Relaxed structures: Ti4AlN3

The amount of Ga in Ti4AlN3 was varied, by putting it in place of one Al atom in cells of 48 and 32 atoms. In each cell the atoms and the lattice relaxed.

Ga substituting for Al in Ti4AlN3 (P63/mmc), 16.7% Ga, relaxed in r2SCAN (VASP):
{"group": "P-62m", "cell": {"a": 5.171, "c": 23.367}, "sites": [["Al", "2d", "1/3", "2/3", 0.5], ["Al", "3f", 0, 0.6667, 0], ["Ga", "1b", 0, 0, 0.5], ["N", "2e", 0, 0, 0.145], ["N", "4h", "1/3", "2/3", 0.145], ["N", "6i", 0, 0.3333, 0.2505], ["N", "6i", 0, 0.6664, 0.3559], ["Ti", "2e", 0, 0, 0.3044], ["Ti", "4h", "1/3", "2/3", 0.3044], ["Ti", "6i", 0, 0.3327, 0.4053], ["Ti", "6i", 0, 0.3334, 0.0956], ["Ti", "6i", 0, 0.6666, 0.1965]]}

Ga substituting for Al in Ti4AlN3 (P63/mmc), 16.7% Ga, relaxed in PBEsol (VASP):
{"group": "P-62m", "cell": {"a": 5.137, "c": 23.198}, "sites": [["Al", "2d", "1/3", "2/3", 0.5], ["Al", "3f", 0, 0.6667, 0], ["Ga", "1b", 0, 0, 0.5], ["N", "2e", 0, 0, 0.1448], ["N", "4h", "1/3", "2/3", 0.1448], ["N", "6i", 0, 0.3333, 0.2505], ["N", "6i", 0, 0.6664, 0.3561], ["Ti", "2e", 0, 0, 0.3043], ["Ti", "4h", "1/3", "2/3", 0.3043], ["Ti", "6i", 0, 0.3325, 0.4047], ["Ti", "6i", 0, 0.3333, 0.0962], ["Ti", "6i", 0, 0.6667, 0.1967]]}

Ga substituting for Al in Ti4AlN3 (P63/mmc), 25% Ga, relaxed in r2SCAN (VASP):
{"group": "P-6m2", "cell": {"a": 2.985, "c": 46.726}, "sites": [["Al", "1f", "2/3", "1/3", 0.5], ["Al", "2h", "1/3", "2/3", 0.2492], ["Ga", "1e", "2/3", "1/3", 0], ["N", "2g", 0, 0, 0.1239], ["N", "2g", 0, 0, 0.3746], ["N", "2h", "1/3", "2/3", 0.0709], ["N", "2h", "1/3", "2/3", 0.4275], ["N", "2i", "2/3", "1/3", 0.1767], ["N", "2i", "2/3", "1/3", 0.3217], ["Ti", "2g", 0, 0, 0.0464], ["Ti", "2g", 0, 0, 0.2015], ["Ti", "2g", 0, 0, 0.297], ["Ti", "2g", 0, 0, 0.4522], ["Ti", "2h", "1/3", "2/3", 0.151], ["Ti", "2h", "1/3", "2/3", 0.3475], ["Ti", "2i", "2/3", "1/3", 0.0968], ["Ti", "2i", "2/3", "1/3", 0.4017]]}

Ga substituting for Al in Ti4AlN3 (P63/mmc), 25% Ga, relaxed in PBEsol (VASP):
{"group": "P-6m2", "cell": {"a": 2.965, "c": 46.39}, "sites": [["Al", "1f", "2/3", "1/3", 0.5], ["Al", "2h", "1/3", "2/3", 0.2492], ["Ga", "1e", "2/3", "1/3", 0], ["N", "2g", 0, 0, 0.1238], ["N", "2g", 0, 0, 0.3746], ["N", "2h", "1/3", "2/3", 0.0708], ["N", "2h", "1/3", "2/3", 0.4276], ["N", "2i", "2/3", "1/3", 0.1768], ["N", "2i", "2/3", "1/3", 0.3216], ["Ti", "2g", 0, 0, 0.0466], ["Ti", "2g", 0, 0, 0.2012], ["Ti", "2g", 0, 0, 0.2973], ["Ti", "2g", 0, 0, 0.4519], ["Ti", "2h", "1/3", "2/3", 0.1508], ["Ti", "2h", "1/3", "2/3", 0.3476], ["Ti", "2i", "2/3", "1/3", 0.0968], ["Ti", "2i", "2/3", "1/3", 0.4016]]}
